Computed properties of Zr2Sn3O10 (Cmmm)

Zr2Sn3O10 was derived from Ti2Sn3O10 (Cmm2) by rearranging the Ti and Sn atoms into a pattern of space group Cmmm, then replacing Ti by Zr.

Structure relaxed by PBE in a DFT program. Also run on that structure: the hybrid HSE06. Relaxed separately: the machine-learned potential MACE-MPA-0 and r2SCAN.

Computing times, on virtual CPUs of a shared Intel Xeon (Granite Rapids) server
Method | k-points | One run
PBE | 4×4×1 | 94 s on 1 CPU
r2SCAN | 4×4×1 | 52 s on 1 CPU
HSE06 | 2×2×1 | 3.1 min on 1 CPU
MACE-MPA-0 | n/a | under 1 s on 1 CPU
One run is the wall time to compute the 30-atom cell from scratch, at fixed geometry with those k-points, plus any analysis of its bands, orbitals and charges, which differs between methods.

The crystal is orthorhombic, Cmmm (No. 65), with a = 6.873 Å, b = 6.901 Å, c = 16.219 Å. Its sites are O 8o (0.195, 0, 0.1993), 8o (0.195, 0, 0.3998), 4g (0.193, 0, 0), 8n (0, 0.307, 0.3006), 4j (0, 0.307, 1/2), 8n (0, 0.305, 0.1005); Zr 4k (0, 0, 0.3000), 2d (0, 0, 1/2), 2b (0, 1/2, 0); Sn 4k (0, 0, 0.0998), 4l (0, 1/2, 0.4001), 4l (0, 1/2, 0.2003). Zr has 6 O at 2.10 to 2.12 Å; Sn has 6 O at 2.09 to 2.10 Å.

At 0 K, PBE finds no imaginary vibration at the zone centre.

Property | PBE | HSE06 | MACE-MPA-0 | r2SCAN
Band gap (eV) | 2.24 | 3.90 | n/a | 3.10
Formation energy (eV/atom) | −2.302 | n/a | −2.457 | −2.576
Volume per atom (Å³) | 12.82 | n/a | 12.94 | 12.44
Bulk modulus (GPa) | 181 | n/a | 180 | n/a
Harmonic-mean electron mass (m_e) | 0.384 | n/a | n/a | 0.451
Harmonic-mean hole mass (m_e) | 1.82 | n/a | n/a | 1.76
Shear modulus (GPa) | 87 | n/a | 84 | n/a

In PBE the gap is direct; the valence edge is mainly O p. The force field rigid-ion Morse disagrees on the shear modulus, giving 116 GPa.